Relaxed structures: CsNaAu2

Superlattices of CsNaAu2 and KNaAu2 were built with (100) interfaces. Each has n planes of Cs and then n of K, and n was varied. Indices refer to the conventional cell of the ordered crystal (P4/mmm). Each stands free: its atoms and lattice relaxed, so the two kinds of layer share one in-plane lattice. The two pure crystals are given unstrained, in the same structure.

CsKNa2Au4 (Pmmm), 2 + 2 superlattice, relaxed in PBE (VASP):
{"group": "Pmmm", "cell": {"a": 3.863, "b": 7.793, "c": 15.337}, "sites": [["Au", "2o", 0.5, 0.2056, 0], ["Au", "2p", 0.5, 0.1857, 0.5], ["Au", "4v", 0.5, 0.1917, 0.235], ["Cs", "2r", 0, 0.5, 0.3713], ["K", "2r", 0, 0.5, 0.1219], ["Na", "2q", 0, 0, 0.1165], ["Na", "2q", 0, 0, 0.3676]]}

CsKNa2Au4 (Pmmm), 3 + 3 superlattice, relaxed in PBE (VASP):
{"group": "Pmmm", "cell": {"a": 3.842, "b": 7.79, "c": 23.172}, "sites": [["Au", "4v", 0.5, 0.1862, 0.4127], ["Au", "4v", 0.5, 0.1915, 0.2369], ["Au", "4v", 0.5, 0.2023, 0.0786], ["Cs", "1g", 0, 0.5, 0.5], ["Cs", "2r", 0, 0.5, 0.3275], ["K", "1e", 0, 0.5, 0], ["K", "2r", 0, 0.5, 0.1609], ["Na", "1a", 0, 0, 0], ["Na", "1c", 0, 0, 0.5], ["Na", "2q", 0, 0, 0.1572], ["Na", "2q", 0, 0, 0.3248]]}
